Relaxed structures: Ga5AlN6

The amount of O in Ga5AlN6 was varied, by putting it in place of one N atom (site 6 of 6) in cells of 36 and 12 atoms. In each cell the atoms and the lattice relaxed.

O substituting for N (site 6 of 6) in Ga5AlN6 (P3m1), 5.56% O, relaxed in PBEsol (VASP):
{"group": "P31m", "cell": {"a": 5.509, "c": 15.545}, "sites": [["Al", "3c", 0, 0.3343, 0.5023], ["Ga", "1a", 0, 0, 0.3424], ["Ga", "1a", 0, 0, 0.6645], ["Ga", "1a", 0, 0, 0.9989], ["Ga", "2b", "1/3", "2/3", 0.3372], ["Ga", "2b", "1/3", "2/3", 0.6649], ["Ga", "2b", "1/3", "2/3", 0.9982], ["Ga", "3c", 0, 0.333, 0.8316], ["Ga", "3c", 0, 0.3433, 0.166], ["N", "1a", 0, 0, 0.5375], ["N", "1a", 0, 0, 0.8733], ["N", "2b", "1/3", "2/3", 0.2109], ["N", "2b", "1/3", "2/3", 0.5382], ["N", "2b", "1/3", "2/3", 0.8728], ["N", "3c", 0, 0.333, 0.0412], ["N", "3c", 0, 0.333, 0.7055], ["N", "3c", 0, 0.3343, 0.3793], ["O", "1a", 0, 0, 0.2116]]}

O substituting for N (site 6 of 6) in Ga5AlN6 (P3m1), 16.7% O, relaxed in PBEsol (VASP):
12
Lattice="1.5921 -2.7575 0 -3.1841 0 0 0 0 -15.7605" pbc="T T T"
Ga 0 -1.838 -15.66
N 0 -1.838 -13.696
Ga 0 0 -13.074
N 0 0 -11.107
Ga 0 -1.838 -10.483
N 0 -1.838 -8.51
Al 0 0 -7.963
N 0 0 -6.05
Ga 0 -1.838 -5.429
O 0 -1.838 -3.463
Ga 0 0 -2.541
N 0 0 -0.528
